Cs2TaVCl12 (P2/m)

Cs2TaVCl12 was built from CsVCl6 (C2/m) by replacing 50% of the V by Ta in an ordered pattern.

HSE06: hybrid DFT (VASP), gave the structure
r2SCAN: meta-GGA DFT (VASP), relaxed for itself
MACE-MPA-0: machine-learned potential, relaxed for itself

Computing times, on virtual CPUs of a shared AMD EPYC server
Method | k-points | One run
HSE06 (VASP) | 3×3×2 | not given
r2SCAN (VASP) | 4×4×3 | not given
TPSS (Quantum ESPRESSO) | 4×4×3 | 11 min on 16 CPUs
sX-LDA (VASP) | 2×2×2 | not given
MACE-MPA-0 | n/a | under 1 s on 1 CPU
One run is the wall time to compute the 16-atom cell from scratch, at fixed geometry with those k-points, plus any analysis of its bands, orbitals and charges, which differs between methods. Semilocal runs correct the energies, forces and stresses of HSE06 (VASP) for a coarse k-mesh, and a single run's time leaves them out.

The HSE06 k-mesh is coarse, which can put its gap about 0.05 eV off.

The crystal is monoclinic (P2/m). Its primitive cell in fractional coordinates:
a, b, c = 7.553, 8.289, 9.133 Å; α, β, γ = 76.38°, 90°, 90°
Cl 0 0.2372 0.3022
Cl 0.5 0.7253 0.8111
Cl 0 0.7628 0.6978
Cl 0.5 0.2747 0.1889
Cl 0.7792 0.118 0.6251
Cl 0.2885 0.6142 0.1186
Cl 0.2208 0.882 0.3749
Cl 0.7115 0.3858 0.8814
Cl 0.7792 0.882 0.3749
Cl 0.2885 0.3858 0.8814
Cl 0.2208 0.118 0.6251
Cl 0.7115 0.6142 0.1186
Ta 0 0 0.5
V 0.5 0.5 0
Cs 0 0 0
Cs 0.5 0.5 0.5

Band gap (eV): HSE06 gives 2.26, r2SCAN gives 1.21
Formation energy (eV/atom): HSE06 gives −1.495, r2SCAN gives −1.650, MACE-MPA-0 gives −1.563
Volume per atom (Å³): HSE06 gives 34.73, r2SCAN gives 32.13, MACE-MPA-0 gives 35.05

In HSE06 the gap is nearly direct in this ordered cell; the conduction edge is mainly V d. Local-orbital vdW-DF-C09 in the program SIESTA disagrees on the volume per atom, giving 27.47 Å³. TASK in the program GPAW has no result, as it didn't converge within the allowed steps.

At 0 K, local-orbital vdW-DF-C09 in the program SIESTA finds no imaginary vibration at the zone centre, though MACE-MPA-0 finds a vibration that is very soft or unstable.